Crystal record: Sc2Y2AlN5 (R3m)

Sc2Y2AlN5 was modelled from Sc2In2AlN5 (R3m; itself made from ScN by substitution) by replacing In by Y.

VASP relaxed the cell in PBEsol, with PBE PAW potentials (N, Al, Sc_sv, Y_sv), a 520 eV cutoff, Gaussian smearing of 0.1 eV. That geometry also served for SCAN (VASP). A copy was also relaxed with the machine-learned potential MACE-MPA-0.

Computing times, on virtual CPUs of a shared server
Method | k-points | One run
PBEsol (VASP) | 10×10×10 | 4.6 min on 2 CPUs
SCAN (VASP) | 10×10×10 | 6.8 min on 6 CPUs
MACE-MPA-0 | n/a | under 1 s on 1 CPU
One run is the wall time to compute the 10-atom cell from scratch, at fixed geometry with those k-points, plus any analysis of its bands, orbitals and charges, which differs between methods.

The crystal is trigonal, R3m (No. 160, hexagonal axes), with a = 3.232 Å, c = 39.282 Å. Its sites are N 3a (0, 0, 0.7018), 3a (0, 0, 0.1003), 3a (0, 0, 0.5068), 3a (0, 0, 0.8967), 3a (0, 0, 0.2950); Al 3a (0, 0, 0.2015); Sc 3a (0, 0, 0.4009), 3a (0, 0, 0.5954); Y 3a (0, 0, 0.9982), 3a (0, 0, 0.8036). Y has 6 N at 2.35 to 2.36 Å; Sc has 6 N at 2.25 to 2.27 Å; Al has 6 N at 2.17 to 2.18 Å.

Method | Band gap (eV) | Formation energy (eV/atom) | Volume per atom (Å³) | Bulk modulus (GPa)
PBEsol | 0.06 | −1.745 | 11.84 | n/a
MACE-MPA-0 | n/a | −1.610 | 12.18 | 185
SCAN | 0.53 | n/a | n/a | n/a

At 0 K, MACE-MPA-0 finds no imaginary vibration in a supercell of 40 atoms.